Relaxed structures: TaAu2Cu

In TaAu2Cu, every Ta atom was replaced by Ti or Mo. Each began in the structure of TaAu2Cu, and the atoms and the lattice relaxed within its symmetry.

TaAu2Cu (P4mm), relaxed in LDA (VASP):
{"group": "P4mm", "cell": {"a": 2.825, "c": 7.699}, "sites": [["Au", "1a", 0, 0, 0.4576], ["Au", "1b", 0.5, 0.5, 0.7354], ["Cu", "1b", 0.5, 0.5, 0.2334], ["Ta", "1a", 0, 0, 0.0004]]}

TiAu2Cu (P4mm), spin-polarized, relaxed in PBEsol (our DFT code):
{"group": "P4mm", "cell": {"a": 3.257, "c": 5.827}, "sites": [["Au", "1a", 0, 0, 0.457], ["Au", "1b", 0.5, 0.5, 0.7476], ["Cu", "1b", 0.5, 0.5, 0.2321], ["Ti", "1a", 0, 0, 0.9901]]}

TiAu2Cu (P4mm), spin-polarized, relaxed in LDA (VASP):
{"group": "P4mm", "cell": {"a": 3.239, "c": 5.749}, "sites": [["Au", "1a", 0, 0, 0.4568], ["Au", "1b", 0.5, 0.5, 0.7496], ["Cu", "1b", 0.5, 0.5, 0.2315], ["Ti", "1a", 0, 0, 0.9889]]}

MoAu2Cu (P4mm), relaxed in PBEsol (our DFT code):
{"group": "P4mm", "cell": {"a": 2.762, "c": 7.926}, "sites": [["Au", "1a", 0, 0, 0.4587], ["Au", "1b", 0.5, 0.5, 0.7409], ["Cu", "1b", 0.5, 0.5, 0.2263], ["Mo", "1a", 0, 0, 0.0009]]}

MoAu2Cu (P4mm), relaxed in LDA (VASP):
{"group": "P4mm", "cell": {"a": 2.745, "c": 7.858}, "sites": [["Au", "1a", 0, 0, 0.4581], ["Au", "1b", 0.5, 0.5, 0.7405], ["Cu", "1b", 0.5, 0.5, 0.2267], ["Mo", "1a", 0, 0, 0.0015]]}
